Relaxed structures: CrNbN2

In CrNbN2, every Nb atom was replaced by Mo or Ta. Each began in the structure of CrNbN2, and the atoms and the lattice relaxed within its symmetry.

CrNbN2 (Cm), spin-polarized, relaxed in r2SCAN (VASP):
{"group": "Cm", "cell": {"a": 5.072, "b": 2.967, "c": 5.515, "beta": 107.46}, "sites": [["Cr", "2a", 0.4991, 0.5, 0.9941], ["N", "2a", 0.0883, 0.5, 0.7683], ["N", "2a", 0.4127, 0, 0.2336], ["Nb", "2a", 0.1665, 0, 0.5035]]}

CrNbN2 (Cm), spin-polarized, relaxed in TM (VASP):
{"group": "Cm", "cell": {"a": 5.047, "b": 2.963, "c": 5.488, "beta": 107.41}, "sites": [["Cr", "2a", 0.0005, 0, 0.0062], ["N", "2a", 0.0875, 0.5, 0.767], ["N", "2a", 0.4115, 0, 0.231], ["Nb", "2a", 0.334, 0.5, 0.4963]]}

CrMoN2 (Cm), spin-polarized, relaxed in PBEsol (VASP):
{"group": "Cm", "cell": {"a": 4.897, "b": 2.876, "c": 5.454, "beta": 107.11}, "sites": [["Cr", "2a", 0.0017, 0, 0.0016], ["Mo", "2a", 0.333, 0.5, 0.4988], ["N", "2a", 0.0834, 0.5, 0.7577], ["N", "2a", 0.4153, 0, 0.2425]]}

CrTaN2 (Cm), spin-polarized, relaxed in PBEsol (VASP):
{"group": "Cm", "cell": {"a": 5.006, "b": 2.95, "c": 5.447, "beta": 107.27}, "sites": [["Cr", "2a", 0, 0, 0.0067], ["N", "2a", 0.0865, 0.5, 0.7651], ["N", "2a", 0.4123, 0, 0.232], ["Ta", "2a", 0.3347, 0.5, 0.4967]]}

CrTaN2 (Cm), spin-polarized, relaxed in r2SCAN (VASP):
{"group": "Cm", "cell": {"a": 5.065, "b": 2.959, "c": 5.534, "beta": 107.36}, "sites": [["Cr", "2a", 0.4989, 0.5, 0.9942], ["N", "2a", 0.088, 0.5, 0.7673], ["N", "2a", 0.4129, 0, 0.2347], ["Ta", "2a", 0.1666, 0, 0.5034]]}

CrTaN2 (Cm), spin-polarized, relaxed in TM (VASP):
{"group": "Cm", "cell": {"a": 5.042, "b": 2.956, "c": 5.508, "beta": 107.34}, "sites": [["Cr", "2a", 0.0007, 0, 0.0062], ["N", "2a", 0.0872, 0.5, 0.7658], ["N", "2a", 0.4118, 0, 0.2322], ["Ta", "2a", 0.3338, 0.5, 0.4963]]}

CrMoN2 (Cm), held on the lattice of CrNbN2, spin-polarized, relaxed in PBEsol (VASP):
{"group": "Cm", "cell": {"a": 5.005, "b": 2.953, "c": 5.424, "beta": 107.34}, "sites": [["Cr", "2a", 0.4972, 0.5, 0.9971], ["Mo", "2a", 0.1673, 0, 0.5015], ["N", "2a", 0.0847, 0.5, 0.7576], ["N", "2a", 0.4173, 0, 0.2432]]}
